Relaxed structures: YScAuAg

Films of YScAuAg with (110) faces were cut to different thicknesses. Each has the bulk's composition, and bare surfaces. The in-plane lattice was held at the bulk's, and all atoms relaxed.

YScAuAg (P4mm), relaxed in PBEsol:
{"group": "P4mm", "cell": {"a": 3.455, "c": 6.982}, "sites": [["Ag", "1b", 0.5, 0.5, 0.7189], ["Au", "1b", 0.5, 0.5, 0.2718], ["Sc", "1a", 0, 0, 0.4905], ["Y", "1a", 0, 0, 0.9998]]}

YScAuAg (P4mm), relaxed in r2SCAN+SOC:
{"group": "P4mm", "cell": {"a": 3.484, "c": 7.042}, "sites": [["Ag", "1b", 0.5, 0.5, 0.7177], ["Au", "1b", 0.5, 0.5, 0.2727], ["Sc", "1a", 0, 0, 0.4892], ["Y", "1a", 0, 0, 0.0013]]}

The (110) surface of YScAuAg (P4mm), 4.9 Å film, relaxed in r2SCAN:
8
Lattice="7.0424 0 0 0 4.9381 0 0 0 15.4306" pbc="T T F"
Y 6.984 2.469 6.396
Sc 3.65 2.469 6.519
Au 5.201 0 6.673
Ag 1.905 0 6.789
Ag 1.905 2.469 8.641
Au 5.201 2.469 8.757
Sc 3.65 0 8.912
Y 6.984 0 9.035

The (110) surface of YScAuAg (P4mm), 4.9 Å film, relaxed in PBEsol:
8
Lattice="6.9828 0 0 0 4.8858 0 0 0 15.4306" pbc="T T F"
Y 6.933 2.443 6.405
Sc 3.611 2.443 6.51
Au 5.156 0 6.697
Ag 1.89 0 6.804
Ag 1.89 2.443 8.626
Au 5.156 2.443 8.733
Sc 3.611 0 8.92
Y 6.933 0 9.026

The (110) surface of YScAuAg (P4mm), 4.9 Å film, relaxed in r2SCAN+SOC:
8
Lattice="7.0434 0 0 0 4.9272 0 0 0 15.4306" pbc="T T F"
Y 6.984 2.464 6.399
Sc 3.651 2.464 6.518
Au 5.198 0 6.685
Ag 1.909 0 6.791
Ag 1.909 2.464 8.639
Au 5.198 2.464 8.746
Sc 3.651 0 8.913
Y 6.984 0 9.032

The (110) surface of YScAuAg (P4mm), 7.3 Å film, relaxed in r2SCAN:
12
Lattice="7.0424 0 0 0 4.9381 0 0 0 17.8613" pbc="T T F"
Y 7.014 2.469 6.365
Ag 1.942 0 6.649
Au 5.184 0 6.631
Sc 3.61 2.469 6.562
Sc 3.6 0 8.931
Y 7.042 0 8.931
Ag 1.942 2.469 8.931
Au 5.135 2.469 8.931
Ag 1.942 0 11.212
Au 5.184 0 11.23
Sc 3.61 2.469 11.3
Y 7.014 2.469 11.496

The (110) surface of YScAuAg (P4mm), 7.3 Å film, relaxed in PBEsol:
12
Lattice="6.9828 0 0 0 4.8858 0 0 0 17.8613" pbc="T T F"
Y 6.957 2.443 6.391
Sc 3.577 2.443 6.568
Ag 1.921 0 6.678
Au 5.141 0 6.661
Y 0.006 0 8.931
Sc 3.562 0 8.931
Ag 1.928 2.443 8.931
Au 5.096 2.443 8.931
Ag 1.921 0 11.183
Au 5.141 0 11.2
Sc 3.577 2.443 11.293
Y 6.957 2.443 11.47

The (110) surface of YScAuAg (P4mm), 7.3 Å film, relaxed in r2SCAN+SOC:
12
Lattice="7.0434 0 0 0 4.9272 0 0 0 17.8613" pbc="T T F"
Y 7.01 2.464 6.369
Au 5.184 0 6.634
Sc 3.619 2.464 6.559
Ag 1.948 0 6.654
Sc 3.608 0 8.931
Y 7.034 0 8.931
Ag 1.949 2.464 8.931
Au 5.115 2.464 8.931
Ag 1.948 0 11.208
Au 5.184 0 11.227
Sc 3.619 2.464 11.303
Y 7.01 2.464 11.492

The (110) surface of YScAuAg (P4mm), 9.7 Å film, relaxed in r2SCAN:
16
Lattice="7.0424 0 0 0 4.9381 0 0 0 20.2919" pbc="T T F"
Y 7 2.469 6.327
Sc 3.604 2.469 6.456
Au 5.148 0 6.629
Ag 1.969 0 6.69
Au 5.149 2.469 8.743
Ag 1.959 2.469 8.763
Y 7.029 0 8.92
Sc 3.623 0 9.008
Sc 3.623 2.469 11.284
Y 7.029 2.469 11.372
Ag 1.959 0 11.528
Au 5.149 0 11.549
Ag 1.969 2.469 13.601
Au 5.148 2.469 13.663
Sc 3.604 0 13.836
Y 7 0 13.965

The (110) surface of YScAuAg (P4mm), 9.7 Å film, relaxed in PBEsol:
16
Lattice="6.9828 0 0 0 4.8858 0 0 0 20.2919" pbc="T T F"
Y 6.946 2.443 6.367
Sc 3.571 2.443 6.462
Ag 1.949 0 6.737
Au 5.107 0 6.677
Au 5.101 2.443 8.741
Ag 1.946 2.443 8.754
Y 6.974 0 8.948
Sc 3.585 0 9.026
Sc 3.585 2.443 11.265
Y 6.974 2.443 11.344
Ag 1.946 0 11.538
Au 5.101 0 11.551
Ag 1.949 2.443 13.555
Au 5.107 2.443 13.615
Sc 3.571 0 13.83
Y 6.946 0 13.925

The (110) surface of YScAuAg (P4mm), 9.7 Å film, relaxed in r2SCAN+SOC:
16
Lattice="7.0434 0 0 0 4.9272 0 0 0 20.2919" pbc="T T F"
Y 6.996 2.464 6.329
Sc 3.606 2.464 6.447
Au 5.144 0 6.642
Ag 1.973 0 6.701
Au 5.144 2.464 8.72
Ag 1.966 2.464 8.757
Y 7.024 0 8.924
Sc 3.632 0 9.015
Sc 3.632 2.464 11.277
Y 7.024 2.464 11.368
Ag 1.966 0 11.535
Au 5.144 0 11.572
Ag 1.973 2.464 13.591
Au 5.144 2.464 13.65
Sc 3.606 0 13.845
Y 6.996 0 13.963
